Relaxed structures: Hf2Zr3TiN6

The amount of O in Hf2Zr3TiN6 was varied, by putting it in place of one N atom (site 6 of 6) in cells of 36 and 12 atoms. In each cell the atoms and the lattice relaxed.

O substituting for N (site 6 of 6) in Hf2Zr3TiN6 (P3m1), 5.56% O, relaxed in PBEsol (Quantum ESPRESSO):
{"group": "P31m", "cell": {"a": 5.486, "c": 15.555}, "sites": [["Hf", "1a", 0, 0, 0.9106], ["Hf", "2b", "1/3", "2/3", 0.9092], ["Hf", "3c", 0, 0.3449, 0.2516], ["N", "1a", 0, 0, 0.6762], ["N", "2b", "1/3", "2/3", 0.1683], ["N", "2b", "1/3", "2/3", 0.6763], ["N", "3c", 0, 0.3321, 0.5061], ["N", "3c", 0, 0.3322, 0.9907], ["N", "3c", 0, 0.6677, 0.8279], ["N", "3c", 0, 0.669, 0.3309], ["O", "1a", 0, 0, 0.1698], ["Ti", "3c", 0, 0.3335, 0.7492], ["Zr", "1a", 0, 0, 0.4183], ["Zr", "2b", "1/3", "2/3", 0.4199], ["Zr", "3c", 0, 0.656, 0.0778], ["Zr", "3c", 0, 0.6665, 0.5916]]}

O substituting for N (site 6 of 6) in Hf2Zr3TiN6 (P3m1), 16.7% O, relaxed in PBEsol (Quantum ESPRESSO):
12
Lattice="1.5812 2.7387 0 1.5812 -2.7387 0 0 0 -15.6051" pbc="T T T"
N 0 0 -15.44
Hf 1.581 0.913 -14.192
N 1.581 -0.913 -12.912
Ti 0 0 -11.675
N 1.581 0.913 -10.554
Zr 1.581 -0.913 -9.24
N 0 0 -7.897
Zr 1.581 0.913 -6.538
N 1.581 -0.913 -5.172
Hf 0 0 -3.989
O 1.581 0.913 -2.658
Zr 1.581 -0.913 -1.165
